Relaxed structures: W2SSe3

In W2SSe3, one Se atom in 12 (site 2 of 3) was replaced by Cl, Sb or Te. All runs used one cell of 24 atoms, in which the atoms and the lattice relaxed.

Sb substituting for Se (site 2 of 3) in W2SSe3 (P3m1), 1 in 12, spin-polarized, relaxed in PBE+D3(BJ) (VASP):
{"group": "P3m1", "cell": {"a": 6.524, "c": 12.615}, "sites": [["S", "1c", "2/3", "1/3", 0.8808], ["S", "3d", 0.1656, 0.3313, 0.8817], ["Sb", "1c", "2/3", "1/3", 0.603], ["Se", "1a", 0, 0, 0.1106], ["Se", "1a", 0, 0, 0.3797], ["Se", "3d", 0.0013, 0.5007, 0.3793], ["Se", "3d", 0.1667, 0.3335, 0.6269], ["Se", "3d", 0.5002, 0.0005, 0.111], ["W", "1a", 0, 0, 0.7616], ["W", "1c", "2/3", "1/3", 0.2456], ["W", "3d", 0.1664, 0.3328, 0.2448], ["W", "3d", 0.5001, 0.0002, 0.7626]]}

Te substituting for Se (site 2 of 3) in W2SSe3 (P3m1), 1 in 12, relaxed in PBE+D3(BJ) (VASP):
{"group": "P3m1", "cell": {"a": 6.519, "c": 12.721}, "sites": [["S", "1c", "2/3", "1/3", 0.8785], ["S", "3d", 0.166, 0.332, 0.8807], ["Se", "1a", 0, 0, 0.1123], ["Se", "1a", 0, 0, 0.3795], ["Se", "3d", 0.0016, 0.5008, 0.3788], ["Se", "3d", 0.1667, 0.3335, 0.6261], ["Se", "3d", 0.5002, 0.0005, 0.1127], ["Te", "1c", "2/3", "1/3", 0.609], ["W", "1a", 0, 0, 0.7601], ["W", "1c", "2/3", "1/3", 0.2464], ["W", "3d", 0.0032, 0.5016, 0.7608], ["W", "3d", 0.1664, 0.3328, 0.2457]]}
